Crystal record: Nb2Pt3S6Se4 (P3m1)

The starting structure is that of PtS2 (P-3m1), with 2/5 of the Pt replaced by Nb and 2/5 of the S replaced by Se in one ordered arrangement.

Structure relaxed by r2SCAN+D3(BJ) in the program VASP. Relaxed separately: rev-vdW-DF2 (VASP).

Computing times, on virtual CPUs of a shared Intel Xeon server
Method | k-points | One run
r2SCAN+D3(BJ) (VASP) | 11×11×1 | not given
r2SCAN+D3(BJ) (GPAW) | 11×11×1 | 4.4 min on 8 CPUs
rev-vdW-DF2 (VASP) | 11×11×1 | not given
OFR2 (VASP) | 11×11×1 | not given
HSE06+D3(BJ) (VASP) | 6×6×1 | not given
PBEsol+DMFT (w2dynamics) | 12×12×1 | not given
One run is the wall time to compute the 15-atom cell from scratch, at fixed geometry with those k-points, plus any analysis of its bands, orbitals and charges, which differs between methods. DMFT's k-points and times are for primitive cells, which can have fewer atoms, and one run covers its bands and all the iterations of its loop.

The formation energy's elemental references include the S8 molecule. The density of states is a broadened average over interpolated bands, and can be 20% or more from the value at the Fermi level itself.

Formation energy (eV/atom): r2SCAN+D3(BJ) gives −0.710, rev-vdW-DF2 gives −0.644
Volume per atom (Å³): r2SCAN+D3(BJ) gives 20.23, rev-vdW-DF2 gives 20.07
Density of states within 0.4 eV of E_F (states/eV per atom): r2SCAN+D3(BJ) gives 0.28, rev-vdW-DF2 gives 0.34

It has no band gap in r2SCAN+D3(BJ), and the states at the Fermi level are mainly Nb d. The tight-binding model GFN1-xTB has no result, as it relaxes the crystal to another structure. Dynamical mean-field theory (PBEsol+DMFT in w2dynamics; U = 3 eV and J = 0.48 eV on Nb d; a static U of 3 eV on S p and 3 eV on Se p) describes the paramagnet at 600 K. Such results depend on U and J, and some true Mott insulators stay metals. The paramagnet is a Fermi liquid. It has a mass enhancement of 1.2 and no large unscreened d moment.

data_Nb2Pt3S6Se4
_symmetry_space_group_name_H-M 'P3m1'
_symmetry_Int_Tables_number 156
_cell_length_a 3.536
_cell_length_b 3.536
_cell_length_c 28.023
_cell_angle_alpha 90
_cell_angle_beta 90
_cell_angle_gamma 120
loop_
_atom_site_label
_atom_site_fract_x
_atom_site_fract_y
_atom_site_fract_z
S1 0.3333 0.6667 0.0563
S2 0.6667 0.3333 0.362
S3 0.6667 0.3333 0.5449
S4 0.3333 0.6667 0.45
S5 0.3333 0.6667 0.6327
S6 0.6667 0.3333 0.9524
Se1 0.6667 0.3333 0.1595
Se2 0.3333 0.6667 0.2598
Se3 0.6667 0.3333 0.7334
Se4 0.3333 0.6667 0.849
Nb1 0 0 0.0044
Nb2 0 0 0.7912
Pt1 0 0 0.2097
Pt2 0 0 0.4061
Pt3 0 0 0.5887